BaSr3O2I4 (Cm)

This crystal was modelled from Sr2OI2 (C2/c) by replacing 25% of the Sr by Ba in an ordered pattern.

How was it computed?
PBE: plane-wave DFT (VASP), gave the structure
HSE06@PBE: hybrid DFT (GPAW), at the PBE geometry
MACE-MPA-0: machine-learned potential, relaxed for itself

Computing times, on virtual CPUs of a shared server
Method | k-points | One run
PBE (VASP) | 4×4×4 | not given
HSE06@PBE (GPAW) | 2×2×2 | 3.5 min on 4 CPUs
MACE-MPA-0 | n/a | under 1 s on 1 CPU
One run is the wall time to compute the 10-atom cell from scratch, at fixed geometry with those k-points, plus any analysis of its bands, orbitals and charges, which differs between methods.

Spin-orbit coupling is left out of the properties listed below, though the crystal holds I. The formation energy's elemental references include the I2 molecule.

Where are the atoms?
data_BaSr3O2I4
_symmetry_space_group_name_H-M 'Cm'
_symmetry_Int_Tables_number 8
_cell_length_a 15.127
_cell_length_b 6.628
_cell_length_c 7.775
_cell_angle_alpha 90
_cell_angle_beta 118.29
_cell_angle_gamma 90
loop_
_atom_site_label
_atom_site_fract_x
_atom_site_fract_y
_atom_site_fract_z
O1 0.4961 0.2547 0.495
Ba1 0.5969 0 0.7671
Sr1 0.4105 0 0.256
Sr2 0.9106 0 0.5872
Sr3 0.0839 0 0.4061
I1 0.1509 0 0.0017
I2 0.6522 0 0.3064
I3 0.8636 0 0.0005
I4 0.339 0 0.6853

Ba has 6 I at 3.55 to 4.05 and 2 O at 2.57 Å.

What is known of its stability?
At 0 K, MACE-MPA-0 finds no imaginary vibration in a supercell of 80 atoms.

What does the calculation predict?
Property | Method and value
Band gap (eV) | PBE gives 3.30, HSE06@PBE gives 4.41
Formation energy (eV/atom) | PBE gives −2.240, MACE-MPA-0 gives −2.316
Volume per atom (Å³) | PBE gives 34.32, MACE-MPA-0 gives 33.99
Bulk modulus (GPa) | MACE-MPA-0 gives 25
Harmonic-mean electron mass (m_e) | PBE gives 0.312

In PBE the gap is nearly direct; the valence edge is mainly I p and O p; the conduction edge is mainly I s and Sr s.